Relaxed structures: HfSSe

The amount of As in HfSSe was varied, by putting it in place of one Se atom (site 4 of 5) in cells of 45 and 15 atoms. In each cell the atoms and the lattice relaxed.

As substituting for Se (site 4 of 5) in HfSSe (P3m1), 6.67% As, relaxed in PBE+D3(BJ) (GPAW):
{"group": "P31m", "cell": {"a": 6.329, "c": 29.335}, "sites": [["As", "1a", 0, 0, 0.9473], ["Hf", "3c", 0, 0.3294, 0.0043], ["Hf", "3c", 0, 0.3333, 0.1958], ["Hf", "3c", 0, 0.3333, 0.5996], ["Hf", "3c", 0, 0.3333, 0.3981], ["Hf", "3c", 0, 0.3334, 0.7996], ["S", "1a", 0, 0, 0.1478], ["S", "1a", 0, 0, 0.3492], ["S", "1a", 0, 0, 0.7513], ["S", "2b", "1/3", "2/3", 0.1478], ["S", "2b", "1/3", "2/3", 0.3492], ["S", "2b", "1/3", "2/3", 0.7514], ["S", "3c", 0, 0.6645, 0.0526], ["S", "3c", 0, 0.6667, 0.4472], ["Se", "1a", 0, 0, 0.5446], ["Se", "2b", "1/3", "2/3", 0.5446], ["Se", "2b", "1/3", "2/3", 0.9485], ["Se", "3c", 0, 0.6666, 0.6546], ["Se", "3c", 0, 0.6666, 0.2516], ["Se", "3c", 0, 0.6689, 0.8554]]}

As substituting for Se (site 4 of 5) in HfSSe (P3m1), 20% As, relaxed in PBE+D3(BJ) (GPAW):
15
Lattice="1.8112 -3.1371 0 1.8112 3.1371 0 0 0 29.628" pbc="T T T"
Hf 1.811 -1.046 0.197
S 1.811 1.046 1.617
S 0 0 4.426
Hf 1.811 -1.046 5.85
Se 1.811 1.046 7.5
S 0 0 10.362
Hf 1.811 -1.046 11.811
S 1.811 1.046 13.264
Se 0 0 16.118
Hf 1.811 -1.046 17.747
Se 1.811 1.046 19.374
S 0 0 22.21
Hf 1.811 -1.046 23.64
Se 1.811 1.046 25.297
As 0 0 27.982
